Relaxed structures: W5Mo4

Films of W5Mo4 with (100) faces were cut to different thicknesses. Each has the bulk's composition, and bare surfaces. The in-plane lattice was held at the bulk's, and all atoms relaxed.

W5Mo4 (C2/m), relaxed in r2SCAN:
{"group": "C2/m", "cell": {"a": 9.994, "b": 3.159, "c": 9.487, "beta": 108.46}, "sites": [["Mo", "4i", 0, 0, 0.6665], ["Mo", "4i", 0.1665, 0.5, 0.2223], ["W", "2a", 0, 0, 0], ["W", "4i", 0.1666, 0.5, 0.5557], ["W", "4i", 0.1668, 0.5, 0.8886]]}

W5Mo4 (C2/m), relaxed in PBEsol:
{"group": "C2/m", "cell": {"a": 9.94, "b": 3.143, "c": 9.429, "beta": 108.44}, "sites": [["Mo", "4i", 0.0001, 0, 0.6664], ["Mo", "4i", 0.1666, 0.5, 0.2224], ["W", "2a", 0, 0, 0], ["W", "4i", 0.1666, 0.5, 0.5556], ["W", "4i", 0.1668, 0.5, 0.8885]]}

The (100) surface of W5Mo4 (C2/m), 4.7 Å film, relaxed in r2SCAN:
9
Lattice="9.4875 0 0 0 3.1586 0 0 0 16.1431" pbc="T T F"
Mo 2.941 0 6.494
W 6.806 0 6.684
W 9.312 0 6.729
Mo 4.721 1.579 7.687
W 1.584 1.579 8.072
Mo 7.935 1.579 8.457
W 3.345 0 9.414
W 5.851 0 9.459
Mo 0.228 0 9.649

The (100) surface of W5Mo4 (C2/m), 4.7 Å film, relaxed in PBEsol:
9
Lattice="9.4291 0 0 0 3.1433 0 0 0 16.1431" pbc="T T F"
Mo 2.93 0 6.497
W 6.729 0 6.681
W 9.244 0 6.752
Mo 4.701 1.572 7.681
W 1.575 1.572 8.072
Mo 7.877 1.572 8.463
W 3.335 0 9.391
W 5.849 0 9.462
Mo 0.219 0 9.646

The (100) surface of W5Mo4 (C2/m), 9.4 Å film, relaxed in r2SCAN:
18
Lattice="9.4875 0 0 0 3.1586 0 0 0 20.8564" pbc="T T F"
Mo 3.14 0 6.633
W 9.477 0 6.64
W 6.371 0 6.67
W 1.595 1.579 8.022
Mo 4.744 1.579 8.013
Mo 7.911 1.579 8.034
Mo 0.009 0 9.673
W 3.174 0 9.662
W 6.324 0 9.661
W 1.579 1.579 11.195
Mo 4.744 1.579 11.183
W 7.917 1.579 11.196
Mo 0.009 0 12.843
W 3.159 0 12.834
Mo 6.33 0 12.822
Mo 1.613 1.579 14.223
W 4.764 1.579 14.216
W 7.87 1.579 14.186

The (100) surface of W5Mo4 (C2/m), 9.4 Å film, relaxed in PBEsol:
18
Lattice="9.4291 0 0 0 3.1433 0 0 0 20.8564" pbc="T T F"
Mo 3.132 0 6.653
W 6.328 0 6.681
W 9.415 0 6.652
W 1.583 1.572 8.039
Mo 4.716 1.572 8.033
Mo 7.863 1.572 8.053
Mo 0.009 0 9.667
W 3.154 0 9.657
W 6.285 0 9.657
W 1.57 1.572 11.2
Mo 4.715 1.572 11.19
W 7.868 1.572 11.2
Mo 0.008 0 12.824
W 3.141 0 12.818
Mo 6.291 0 12.804
Mo 1.592 1.572 14.203
W 4.739 1.572 14.205
W 7.825 1.572 14.175

The (100) surface of W5Mo4 (C2/m), 14.1 Å film, relaxed in r2SCAN:
27
Lattice="9.4875 0 0 0 3.1586 0 0 0 25.5697" pbc="T T F"
W 0.004 0 6.628
Mo 3.137 0 6.626
W 6.36 0 6.656
W 1.591 1.579 8.021
Mo 4.75 1.579 8.01
Mo 7.915 1.579 8.027
Mo 0.005 0 9.649
W 3.175 0 9.642
W 6.329 0 9.638
W 1.584 1.579 11.207
Mo 4.752 1.579 11.207
W 7.915 1.579 11.212
Mo 0.005 0 12.788
W 3.169 0 12.785
Mo 6.333 0 12.782
Mo 1.585 1.579 14.362
W 4.754 1.579 14.363
W 7.91 1.579 14.358
W 0.009 0 15.931
W 3.163 0 15.928
Mo 6.332 0 15.921
W 4.747 1.579 17.549
Mo 7.911 1.579 17.542
Mo 1.588 1.579 17.56
Mo 3.201 0 18.944
W 6.334 0 18.942
W 9.465 0 18.914

The (100) surface of W5Mo4 (C2/m), 14.1 Å film, relaxed in PBEsol:
27
Lattice="9.4291 0 0 0 3.1433 0 0 0 25.5697" pbc="T T F"
Mo 3.133 0 6.658
W 6.315 0 6.683
W 9.426 0 6.654
W 1.581 1.572 8.045
Mo 4.72 1.572 8.04
Mo 7.866 1.572 8.055
Mo 0.005 0 9.659
W 3.156 0 9.654
W 6.29 0 9.654
W 1.573 1.572 11.216
Mo 4.724 1.572 11.219
W 7.867 1.572 11.223
Mo 0.005 0 12.786
W 3.149 0 12.785
Mo 6.294 0 12.784
W 7.861 1.572 14.347
Mo 1.575 1.572 14.351
W 4.726 1.572 14.353
W 0.009 0 15.916
W 3.143 0 15.915
Mo 6.294 0 15.911
Mo 1.578 1.572 17.53
W 4.718 1.572 17.525
Mo 7.862 1.572 17.514
Mo 3.165 0 18.912
W 6.302 0 18.916
W 9.413 0 18.887

The (100) surface of W5Mo4 (C2/m), 18.9 Å film, relaxed in r2SCAN:
36
Lattice="9.4875 0 0 0 3.1586 0 0 0 30.2831" pbc="T T F"
Mo 3.132 0 6.616
W 6.377 0 6.644
W 9.485 0 6.614
W 1.592 1.579 8.005
Mo 4.753 1.579 7.993
Mo 7.916 1.579 8.015
Mo 0.008 0 9.641
W 3.178 0 9.624
W 6.328 0 9.626
W 1.586 1.579 11.184
Mo 4.753 1.579 11.184
W 7.916 1.579 11.19
Mo 0.008 0 12.78
W 3.169 0 12.773
Mo 6.336 0 12.775
Mo 1.588 1.579 14.348
W 4.755 1.579 14.349
W 7.912 1.579 14.349
W 0.011 0 15.934
W 3.167 0 15.934
Mo 6.334 0 15.935
Mo 1.587 1.579 17.508
W 4.753 1.579 17.511
Mo 7.914 1.579 17.503
W 0.006 0 19.093
Mo 3.169 0 19.099
W 6.336 0 19.099
Mo 7.914 1.579 20.642
W 1.595 1.579 20.657
W 4.745 1.579 20.659
Mo 0.006 0 22.268
Mo 3.169 0 22.29
W 6.33 0 22.278
W 1.545 1.579 23.639
Mo 4.79 1.579 23.667
W 7.925 1.579 23.669

The (100) surface of W5Mo4 (C2/m), 18.9 Å film, relaxed in PBEsol:
36
Lattice="9.4291 0 0 0 3.1433 0 0 0 30.2831" pbc="T T F"
Mo 3.13 0 6.661
W 6.328 0 6.684
W 9.422 0 6.654
W 1.582 1.572 8.043
Mo 4.723 1.572 8.037
Mo 7.867 1.572 8.056
W 3.157 0 9.649
Mo 0.008 0 9.663
W 6.289 0 9.653
W 1.575 1.572 11.207
Mo 4.724 1.572 11.208
W 7.867 1.572 11.213
Mo 0.007 0 12.79
W 3.149 0 12.785
Mo 6.297 0 12.788
Mo 1.578 1.572 14.352
W 4.726 1.572 14.353
W 7.864 1.572 14.353
W 0.01 0 15.93
W 3.147 0 15.93
Mo 6.296 0 15.931
Mo 1.577 1.572 17.495
W 4.724 1.572 17.498
Mo 7.866 1.572 17.493
W 0.007 0 19.07
Mo 3.149 0 19.075
W 6.298 0 19.076
W 1.585 1.572 20.63
W 4.716 1.572 20.634
Mo 7.866 1.572 20.62
Mo 0.007 0 22.227
Mo 3.151 0 22.246
W 6.292 0 22.24
W 1.546 1.572 23.599
Mo 4.744 1.572 23.623
W 7.881 1.572 23.629
